Relaxed structures: HfZrO4

A uniaxial stress strained HfZrO4 along [001]. Positive strain is tensile. Indices refer to the conventional cell of the ordered crystal (Cmmm). On the tetragonal axes of the simpler crystal in which Zr and Hf aren't told apart, [001] is of the type <001>. The atoms and the rest of the lattice relaxed, so that the only stress is the imposed one.

HfZrO4 (Cmmm), -1.6% uniaxial strain along [001], relaxed in PBEsol (VASP):
{"group": "Cmmm", "cell": {"a": 6.864, "b": 6.878, "c": 3.169}, "sites": [["Hf", "2a", 0, 0, 0], ["O", "4g", 0.1972, 0.5, 0], ["O", "4j", 0, 0.194, 0.5], ["Zr", "2c", 0, 0.5, 0.5]]}

HfZrO4 (Cmmm), -0.8% uniaxial strain along [001], relaxed in PBEsol (VASP):
{"group": "Cmmm", "cell": {"a": 6.846, "b": 6.86, "c": 3.194}, "sites": [["Hf", "2a", 0, 0, 0], ["O", "4g", 0.1967, 0.5, 0], ["O", "4j", 0, 0.1935, 0.5], ["Zr", "2c", 0, 0.5, 0.5]]}

HfZrO4 (Cmmm), +0.8% uniaxial strain along [001], relaxed in PBEsol (VASP):
{"group": "Cmmm", "cell": {"a": 6.809, "b": 6.824, "c": 3.246}, "sites": [["Hf", "2a", 0, 0, 0], ["O", "4g", 0.1957, 0.5, 0], ["O", "4j", 0, 0.1926, 0.5], ["Zr", "2c", 0, 0.5, 0.5]]}

HfZrO4 (Cmmm), +1.6% uniaxial strain along [001], relaxed in PBEsol (VASP):
{"group": "Cmmm", "cell": {"a": 6.791, "b": 6.806, "c": 3.272}, "sites": [["Hf", "2a", 0, 0, 0], ["O", "4g", 0.1953, 0.5, 0], ["O", "4j", 0, 0.1922, 0.5], ["Zr", "2c", 0, 0.5, 0.5]]}

HfZrO4 (Cmmm), +1.6% uniaxial strain along [001], other dimensions held, relaxed in PBEsol (VASP):
{"group": "Cmmm", "cell": {"a": 6.827, "b": 6.842, "c": 3.272}, "sites": [["Hf", "2a", 0, 0, 0], ["O", "4g", 0.1953, 0.5, 0], ["O", "4j", 0, 0.1922, 0.5], ["Zr", "2c", 0, 0.5, 0.5]]}
